Relaxed structures: LiCl

One point defect at a time was put into strained LiCl: Li vacancy; Cl vacancy; Cu interstitial. The perfect cell has 32 atoms. Its lattice was held, and the atoms relaxed.

LiCl (R-3m), under +1% of biaxial strain in the (111) plane, relaxed in PBEsol (VASP):
{"group": "R-3m", "cell": {"a": 3.614, "c": 8.719}, "sites": [["Cl", "3b", 0, 0, 0.5], ["Li", "3a", 0, 0, 0]]}

A neutral Li vacancy in LiCl (R-3m), under +1% of biaxial strain in the (111) plane, 32-atom cell, spin-polarized, relaxed in PBEsol (VASP):
31
Lattice="0 0 -8.7187 7.2286 4.1734 -2.9062 7.2286 -4.1734 2.9062" pbc="T T T"
Li 5.462 3.147 -8.78
Li 9.003 3.145 -8.772
Cl 7.231 -2.021 -7.307
Cl 5.423 1.046 -7.271
Cl 9.032 1.043 -7.27
Cl 7.228 4.173 -7.27
Cl 1.862 1.073 -7.23
Cl 12.593 1.074 -7.234
Li 5.451 -1.087 -5.817
Li 9.014 -1.092 -5.814
Li 3.611 2.085 -5.816
Li 7.223 2.125 -5.766
Cl 3.611 -0.002 -4.364
Cl 7.229 -0.002 -4.363
Cl 10.846 -0.001 -4.364
Cl 5.362 3.093 -4.402
Cl 9.089 3.095 -4.406
Li 7.229 -2.128 -2.969
Li 3.619 -2.089 -2.912
Li 1.772 1.022 -2.862
Li 5.452 1.091 -2.904
Li 9.015 1.089 -2.916
Cl 5.421 -1.048 -1.458
Cl 9.033 -1.047 -1.459
Cl 3.615 2.085 -1.457
Cl 7.232 2.021 -1.418
Li 3.556 -0.001 -0.007
Li 7.228 -0.001 -0.004
Li 10.891 -0.002 -0.009
Li 5.461 -3.153 0.053
Cl 3.617 -2.089 1.449

A neutral Cl vacancy in LiCl (R-3m), under +1% of biaxial strain in the (111) plane, 32-atom cell, spin-polarized, relaxed in PBEsol (VASP):
{"group": "R-3m", "cell": {"a": 14.457, "c": 8.719}, "sites": [["Cl", "9d", 0, 0.5, 0.5], ["Cl", "18g", 0, 0.2494, 0.5], ["Cl", "18h", 0.083, 0.166, 0.168], ["Li", "3a", 0, 0, 0], ["Li", "9e", 0, 0.5, 0], ["Li", "18f", 0, 0.25, 0], ["Li", "18h", 0.0828, 0.1655, 0.6653]]}

A neutral Cu interstitial in LiCl (R-3m), under +1% of biaxial strain in the (111) plane, 32-atom cell, spin-polarized, relaxed in PBEsol (VASP):
{"group": "R3m", "cell": {"a": 14.457, "c": 8.719}, "sites": [["Cl", "3a", 0, 0, 0.5271], ["Cl", "9b", 0.0949, 0.1898, 0.1587], ["Cl", "9b", 0.1667, 0.3334, 0.8286], ["Cl", "9b", 0.169, 0.0845, 0.8349], ["Cl", "18c", 0.0032, 0.2513, 0.5016], ["Cu", "3a", 0, 0, 0.2485], ["Li", "3a", 0, 0, 0.9625], ["Li", "9b", 0.0845, 0.169, 0.6667], ["Li", "9b", 0.1678, 0.3357, 0.3367], ["Li", "9b", 0.1904, 0.0952, 0.3438], ["Li", "18c", 0.0827, 0.4152, 0.6657]]}
